Computed properties of SnPbFeTaO6 (F-43m)

SnPbFeTaO6 was modelled from Pb2FeTaO6 (Fm-3m) by replacing 50% of the Pb by Sn in an ordered pattern.

Method
The geometry is from PBEsol (VASP, 520 eV cutoff) under symmetry constraints. Single-point runs followed with r2SCAN (VASP). Values from the machine-learned potential MACE-MPA-0 follow a separate relaxation.

Computing times, on virtual CPUs of a shared server
Method | k-points | One run
PBEsol (VASP) | 7×7×7 | 3.3 min on 1 CPU
r2SCAN (VASP) | 7×7×7 | 4.3 min on 2 CPUs
MACE-MPA-0 | n/a | under 1 s on 1 CPU
One run is the wall time to compute the 10-atom cell from scratch, at fixed geometry with those k-points, plus any analysis of its bands, orbitals and charges, which differs between methods.

A machine-learned potential finds that this structure, once disturbed, distorts and gains at least 30 meV per atom. Spin-orbit coupling is left out of the properties listed below, though the crystal holds Pb. Bulk SnPbFeTaO6 was computed with parallel spins. At its relaxed geometry under PBEsol, one antiparallel start ends about 20 meV per magnetic atom lower, so the moment, gap and stability given are not the ground state's.

Properties
Property | Method and value
Band gap (eV) | PBEsol gives 0.00, r2SCAN gives 1.14
Formation energy (eV/atom) | PBEsol gives −1.761
Spin moment per atom (μB) | PBEsol gives 0.49, r2SCAN gives 0.50
Volume per atom (Å³) | PBEsol gives 12.59, MACE-MPA-0 gives 13.18

It has no band gap in PBEsol, and the states at the Fermi level are mainly Fe d and O p. In ABINIT, PBEsol gives a band gap of 0.20 eV.

Stability
At 0 K, MACE-MPA-0 finds it unstable, with imaginary vibration at the zone centre (down to 152i cm⁻¹).

Structure
The crystal is cubic (F-43m). Its primitive cell in fractional coordinates:
a, b, c = 5.626, 5.626, 5.626 Å; α, β, γ = 60°, 60°, 60°
O 0.249 0.751 0.751
O 0.751 0.249 0.249
O 0.751 0.249 0.751
O 0.249 0.751 0.249
O 0.751 0.751 0.249
O 0.249 0.249 0.751
Fe 0.5 0.5 0.5
Ta 0 0 0
Sn 0.75 0.75 0.75
Pb 0.25 0.25 0.25